Relaxed structures: PtPd2Cu

In PtPd2Cu, every Cu atom was replaced by Li or Au. Each began in the structure of PtPd2Cu, and the atoms and the lattice relaxed within its symmetry.

PtPd2Cu (P4/mmm), relaxed in WC (GPAW):
{"group": "P4/mmm", "cell": {"a": 3.837, "c": 3.826}, "sites": [["Cu", "1c", 0.5, 0.5, 0], ["Pd", "2e", 0, 0.5, 0.5], ["Pt", "1a", 0, 0, 0]]}

PtPd2Cu (P4/mmm), relaxed in r2SCAN+rVV10 (our DFT code):
{"group": "P4/mmm", "cell": {"a": 3.836, "c": 3.816}, "sites": [["Cu", "1c", 0.5, 0.5, 0], ["Pd", "2e", 0, 0.5, 0.5], ["Pt", "1a", 0, 0, 0]]}

PtPd2Cu (P4/mmm), relaxed in r2SCAN-L (VASP):
{"group": "P4/mmm", "cell": {"a": 3.884, "c": 3.863}, "sites": [["Cu", "1c", 0.5, 0.5, 0], ["Pd", "2e", 0, 0.5, 0.5], ["Pt", "1a", 0, 0, 0]]}

PtPd2Cu (P4/mmm), relaxed in HSEsol (our DFT code):
{"group": "P4/mmm", "cell": {"a": 3.836, "c": 3.758}, "sites": [["Cu", "1c", 0.5, 0.5, 0], ["Pd", "2e", 0, 0.5, 0.5], ["Pt", "1a", 0, 0, 0]]}

PtPd2Li (P4/mmm), relaxed in WC (GPAW):
{"group": "P4/mmm", "cell": {"a": 3.856, "c": 3.796}, "sites": [["Li", "1c", 0.5, 0.5, 0], ["Pd", "2e", 0, 0.5, 0.5], ["Pt", "1a", 0, 0, 0]]}

PtPd2Li (P4/mmm), relaxed in r2SCAN+rVV10 (our DFT code):
{"group": "P4/mmm", "cell": {"a": 3.85, "c": 3.79}, "sites": [["Li", "1c", 0.5, 0.5, 0], ["Pd", "2e", 0, 0.5, 0.5], ["Pt", "1a", 0, 0, 0]]}

PtPd2Li (P4/mmm), relaxed in r2SCAN-L (VASP):
{"group": "P4/mmm", "cell": {"a": 3.895, "c": 3.836}, "sites": [["Li", "1c", 0.5, 0.5, 0], ["Pd", "2e", 0, 0.5, 0.5], ["Pt", "1a", 0, 0, 0]]}

PtPd2Li (P4/mmm), relaxed in HSEsol (our DFT code):
{"group": "P4/mmm", "cell": {"a": 3.855, "c": 3.72}, "sites": [["Li", "1c", 0.5, 0.5, 0], ["Pd", "2e", 0, 0.5, 0.5], ["Pt", "1a", 0, 0, 0]]}

PtPd2Au (P4/mmm), relaxed in PBEsol (our DFT code):
{"group": "P4/mmm", "cell": {"a": 3.952, "c": 3.9}, "sites": [["Au", "1c", 0.5, 0.5, 0], ["Pd", "2e", 0, 0.5, 0.5], ["Pt", "1a", 0, 0, 0]]}

PtPd2Au (P4/mmm), relaxed in WC (GPAW):
{"group": "P4/mmm", "cell": {"a": 3.977, "c": 3.91}, "sites": [["Au", "1c", 0.5, 0.5, 0], ["Pd", "2e", 0, 0.5, 0.5], ["Pt", "1a", 0, 0, 0]]}

PtPd2Au (P4/mmm), relaxed in r2SCAN+rVV10 (our DFT code):
{"group": "P4/mmm", "cell": {"a": 3.976, "c": 3.892}, "sites": [["Au", "1c", 0.5, 0.5, 0], ["Pd", "2e", 0, 0.5, 0.5], ["Pt", "1a", 0, 0, 0]]}

PtPd2Au (P4/mmm), relaxed in r2SCAN-L (VASP):
{"group": "P4/mmm", "cell": {"a": 4.035, "c": 3.932}, "sites": [["Au", "1c", 0.5, 0.5, 0], ["Pd", "2e", 0, 0.5, 0.5], ["Pt", "1a", 0, 0, 0]]}

PtPd2Au (P4/mmm), relaxed in HSE06 (our DFT code):
{"group": "P4/mmm", "cell": {"a": 4.043, "c": 3.812}, "sites": [["Au", "1c", 0.5, 0.5, 0], ["Pd", "2e", 0, 0.5, 0.5], ["Pt", "1a", 0, 0, 0]]}

PtPd2Au (P4/mmm), relaxed in HSEsol (our DFT code):
{"group": "P4/mmm", "cell": {"a": 4.0, "c": 3.774}, "sites": [["Au", "1c", 0.5, 0.5, 0], ["Pd", "2e", 0, 0.5, 0.5], ["Pt", "1a", 0, 0, 0]]}

PtPd2Au (P4/mmm), held on the lattice of PtPd2Cu, relaxed in r2SCAN (our DFT code):
{"group": "P4/mmm", "cell": {"a": 3.856, "c": 3.827}, "sites": [["Au", "1c", 0.5, 0.5, 0], ["Pd", "2e", 0, 0.5, 0.5], ["Pt", "1a", 0, 0, 0]]}

PtPd2Au (P4/mmm), held on the lattice of PtPd2Cu, relaxed in PBEsol (our DFT code):
{"group": "P4/mmm", "cell": {"a": 3.822, "c": 3.815}, "sites": [["Au", "1c", 0.5, 0.5, 0], ["Pd", "2e", 0, 0.5, 0.5], ["Pt", "1a", 0, 0, 0]]}

PtPd2Au (P4/mmm), held on the lattice of PtPd2Cu, relaxed in WC (GPAW):
{"group": "P4/mmm", "cell": {"a": 3.837, "c": 3.826}, "sites": [["Au", "1c", 0.5, 0.5, 0], ["Pd", "2e", 0, 0.5, 0.5], ["Pt", "1a", 0, 0, 0]]}

PtPd2Au (P4/mmm), held on the lattice of PtPd2Cu, relaxed in r2SCAN+rVV10 (our DFT code):
{"group": "P4/mmm", "cell": {"a": 3.836, "c": 3.816}, "sites": [["Au", "1c", 0.5, 0.5, 0], ["Pd", "2e", 0, 0.5, 0.5], ["Pt", "1a", 0, 0, 0]]}

PtPd2Au (P4/mmm), held on the lattice of PtPd2Cu, relaxed in r2SCAN-L (VASP):
{"group": "P4/mmm", "cell": {"a": 3.885, "c": 3.863}, "sites": [["Au", "1c", 0.5, 0.5, 0], ["Pd", "2e", 0, 0.5, 0.5], ["Pt", "1a", 0, 0, 0]]}

PtPd2Au (P4/mmm), held on the lattice of PtPd2Cu, relaxed in HSE06 (our DFT code):
{"group": "P4/mmm", "cell": {"a": 3.884, "c": 3.783}, "sites": [["Au", "1c", 0.5, 0.5, 0], ["Pd", "2e", 0, 0.5, 0.5], ["Pt", "1a", 0, 0, 0]]}

PtPd2Au (P4/mmm), held on the lattice of PtPd2Cu, relaxed in HSEsol (our DFT code):
{"group": "P4/mmm", "cell": {"a": 3.836, "c": 3.758}, "sites": [["Au", "1c", 0.5, 0.5, 0], ["Pd", "2e", 0, 0.5, 0.5], ["Pt", "1a", 0, 0, 0]]}
